PbSi3C2Ge2 (Cm)

PbSi3C2Ge2 was modelled from SnSi3C2Ge2 (Cm; itself made from SiC by substitution) by replacing Sn by Pb.

How was it computed?
PBEsol: plane-wave DFT (VASP), gave the structure
PET-MAD-S 1.6: machine-learned potential, relaxed for itself

Computing times, on virtual CPUs of a shared server
Method | k-points | One run
PBEsol (VASP) | 13×13×6 | 2.5 min on 8 CPUs
LAK (VASP) | 13×13×6 | 2.8 min on 16 CPUs
PET-MAD-S 1.6 | n/a | under 1 s on 1 CPU
One run is the wall time to compute the 8-atom cell from scratch, at fixed geometry with those k-points, plus any analysis of its bands, orbitals and charges, which differs between methods.

A machine-learned potential finds that this structure, once disturbed, distorts and gains at least 15 meV per atom. The density of states is a broadened average over interpolated bands, and can be 20% or more from the value at the Fermi level itself. The formation energy's elemental references include diamond-cubic C.

Where are the atoms?
The crystal is monoclinic (Cm). Its primitive cell in JSON:
{"lattice_angstrom": [[5.4776, -1.54, -0.1993], [5.4776, 1.54, -0.1993], [-1.2515, 0.0, 8.5215]], "species": ["C", "C", "Si", "Si", "Si", "Ge", "Ge", "Pb"], "fractional": [[0.0051, 0.0051, 0.045], [0.7481, 0.7481, 0.1868], [0.1822, 0.1822, 0.0902], [0.9194, 0.9194, 0.2242], [0.4318, 0.4318, 0.9458], [0.4893, 0.4893, 0.4576], [0.2227, 0.2227, 0.8109], [0.7516, 0.7516, 0.4896]]}

What does the calculation predict?
Method | Formation energy (eV/atom) | Volume per atom (Å³) | Density of states at E_F (states/eV per atom)
PBEsol | 0.326 | 17.88 | 0.26
PET-MAD-S 1.6 | 0.344 | 18.47 | n/a

It has no band gap in PBEsol.

What is known of its stability?
At 0 K, PET-MAD-S 1.6 finds almost no stiffness against one strain. In PBEsol it is unstable against its elements.